Relaxed structures: PtCoO2

In PtCoO2, one Pt atom in 7 was replaced by Cu, Ag or Au. All runs used one cell of 28 atoms, in which the atoms and the lattice relaxed.

Cu substituting for Pt in PtCoO2 (R-3m), 1 in 7, relaxed in r2SCAN:
{"group": "R-3", "cell": {"a": 7.446, "c": 17.765}, "sites": [["Co", "3a", 0, 0, 0], ["Co", "18f", 0.0477, 0.8107, 0.6663], ["Cu", "3b", 0, 0, 0.5], ["O", "6c", 0, 0, 0.3898], ["O", "18f", 0.0467, 0.808, 0.0544], ["O", "18f", 0.0478, 0.8091, 0.279], ["Pt", "18f", 0.046, 0.8056, 0.1667]]}

Cu substituting for Pt in PtCoO2 (R-3m), 1 in 7, relaxed in PBEsol:
{"group": "R-3", "cell": {"a": 7.413, "c": 17.68}, "sites": [["Co", "3a", 0, 0, 0], ["Co", "18f", 0.0478, 0.8107, 0.6663], ["Cu", "3b", 0, 0, 0.5], ["O", "6c", 0, 0, 0.3894], ["O", "18f", 0.047, 0.8081, 0.0546], ["O", "18f", 0.0481, 0.8092, 0.2789], ["Pt", "18f", 0.0468, 0.8066, 0.1667]]}

Cu substituting for Pt in PtCoO2 (R-3m), 1 in 7, relaxed in r2SCAN+rVV10:
{"group": "R-3", "cell": {"a": 7.416, "c": 17.738}, "sites": [["Co", "3b", 0, 0, 0.5], ["Co", "18f", 0.0478, 0.237, 0.1662], ["Cu", "3a", 0, 0, 0], ["O", "6c", 0, 0, 0.11], ["O", "18f", 0.0466, 0.2387, 0.5545], ["O", "18f", 0.0478, 0.2387, 0.779], ["Pt", "18f", 0.0461, 0.2404, 0.6667]]}

Ag substituting for Pt in PtCoO2 (R-3m), 1 in 7, relaxed in r2SCAN:
{"group": "R-3", "cell": {"a": 7.478, "c": 17.913}, "sites": [["Ag", "3a", 0, 0, 0], ["Co", "3b", 0, 0, 0.5], ["Co", "18f", 0.0477, 0.2379, 0.1678], ["O", "6c", 0, 0, 0.1172], ["O", "18f", 0.0476, 0.2398, 0.7783], ["O", "18f", 0.0486, 0.2385, 0.5543], ["Pt", "18f", 0.0442, 0.2373, 0.6664]]}

Ag substituting for Pt in PtCoO2 (R-3m), 1 in 7, relaxed in PBEsol:
{"group": "R-3", "cell": {"a": 7.445, "c": 17.814}, "sites": [["Ag", "3b", 0, 0, 0.5], ["Co", "3a", 0, 0, 0], ["Co", "18f", 0.0477, 0.8096, 0.6678], ["O", "6c", 0, 0, 0.3827], ["O", "18f", 0.0477, 0.808, 0.2782], ["O", "18f", 0.0489, 0.8103, 0.0544], ["Pt", "18f", 0.0452, 0.8079, 0.1664]]}

Ag substituting for Pt in PtCoO2 (R-3m), 1 in 7, relaxed in r2SCAN+rVV10:
{"group": "R-3", "cell": {"a": 7.447, "c": 17.884}, "sites": [["Ag", "3a", 0, 0, 0], ["Co", "3b", 0, 0, 0.5], ["Co", "18f", 0.0477, 0.238, 0.1678], ["O", "6c", 0, 0, 0.1169], ["O", "18f", 0.0476, 0.2398, 0.7782], ["O", "18f", 0.0487, 0.2385, 0.5544], ["Pt", "18f", 0.0444, 0.2375, 0.6664]]}

Au substituting for Pt in PtCoO2 (R-3m), 1 in 7, relaxed in r2SCAN:
{"group": "R-3", "cell": {"a": 7.493, "c": 17.845}, "sites": [["Au", "3b", 0, 0, 0.5], ["Co", "3a", 0, 0, 0], ["Co", "18f", 0.0478, 0.8092, 0.6673], ["O", "6c", 0, 0, 0.3851], ["O", "18f", 0.0473, 0.8087, 0.2788], ["O", "18f", 0.0476, 0.8097, 0.0542], ["Pt", "18f", 0.0442, 0.8079, 0.1666]]}

Au substituting for Pt in PtCoO2 (R-3m), 1 in 7, relaxed in PBEsol:
{"group": "R-3", "cell": {"a": 7.456, "c": 17.768}, "sites": [["Au", "3a", 0, 0, 0], ["Co", "3b", 0, 0, 0.5], ["Co", "18f", 0.0477, 0.2387, 0.1673], ["O", "6c", 0, 0, 0.1155], ["O", "18f", 0.0474, 0.2386, 0.7786], ["O", "18f", 0.0481, 0.238, 0.5544], ["Pt", "18f", 0.0452, 0.2365, 0.6666]]}

Au substituting for Pt in PtCoO2 (R-3m), 1 in 7, relaxed in r2SCAN+rVV10:
{"group": "R-3", "cell": {"a": 7.463, "c": 17.817}, "sites": [["Au", "3a", 0, 0, 0], ["Co", "3b", 0, 0, 0.5], ["Co", "18f", 0.0478, 0.2386, 0.1672], ["O", "6c", 0, 0, 0.1148], ["O", "18f", 0.0473, 0.2386, 0.7787], ["O", "18f", 0.0477, 0.238, 0.5544], ["Pt", "18f", 0.0443, 0.2365, 0.6666]]}
